Relaxed structures: Ba3SSe2

In Ba3SSe2, one S atom in 4 was replaced by N or Br. All runs used one cell of 24 atoms, in which the atoms and the lattice relaxed.

N substituting for S in Ba3SSe2 (P-3m1), 1 in 4, spin-polarized, relaxed in r2SCAN (VASP):
{"group": "P-3m1", "cell": {"a": 9.243, "c": 11.251}, "sites": [["Ba", "1a", 0, 0, 0], ["Ba", "2d", "1/3", "2/3", 0.6597], ["Ba", "3e", 0, 0.5, 0], ["Ba", "6i", 0.1619, 0.3237, 0.348], ["N", "1b", 0, 0, 0.5], ["S", "3f", 0, 0.5, 0.5], ["Se", "2d", "1/3", "2/3", 0.1759], ["Se", "6i", 0.1658, 0.3316, 0.8281]]}

N substituting for S in Ba3SSe2 (P-3m1), 1 in 4, spin-polarized, relaxed in PBEsol (VASP):
{"group": "P-3m1", "cell": {"a": 9.107, "c": 11.097}, "sites": [["Ba", "1a", 0, 0, 0], ["Ba", "2d", "1/3", "2/3", 0.6593], ["Ba", "3e", 0, 0.5, 0], ["Ba", "6i", 0.1614, 0.3228, 0.3485], ["N", "1b", 0, 0, 0.5], ["S", "3f", 0, 0.5, 0.5], ["Se", "2d", "1/3", "2/3", 0.177], ["Se", "6i", 0.1659, 0.3318, 0.8282]]}

Br substituting for S in Ba3SSe2 (P-3m1), 1 in 4, relaxed in r2SCAN (VASP):
{"group": "P-3m1", "cell": {"a": 9.32, "c": 11.36}, "sites": [["Ba", "1a", 0, 0, 0], ["Ba", "2d", "1/3", "2/3", 0.6598], ["Ba", "3e", 0, 0.5, 0], ["Ba", "6i", 0.1731, 0.3463, 0.3339], ["Br", "1b", 0, 0, 0.5], ["S", "3f", 0, 0.5, 0.5], ["Se", "2d", "1/3", "2/3", 0.1662], ["Se", "6i", 0.1658, 0.3316, 0.8279]]}

Br substituting for S in Ba3SSe2 (P-3m1), 1 in 4, relaxed in PBEsol (VASP):
{"group": "P-3m1", "cell": {"a": 9.183, "c": 11.19}, "sites": [["Ba", "1a", 0, 0, 0], ["Ba", "2d", "1/3", "2/3", 0.6595], ["Ba", "3e", 0, 0.5, 0], ["Ba", "6i", 0.173, 0.3459, 0.3344], ["Br", "1b", 0, 0, 0.5], ["S", "3f", 0, 0.5, 0.5], ["Se", "2d", "1/3", "2/3", 0.1663], ["Se", "6i", 0.1658, 0.3316, 0.8279]]}
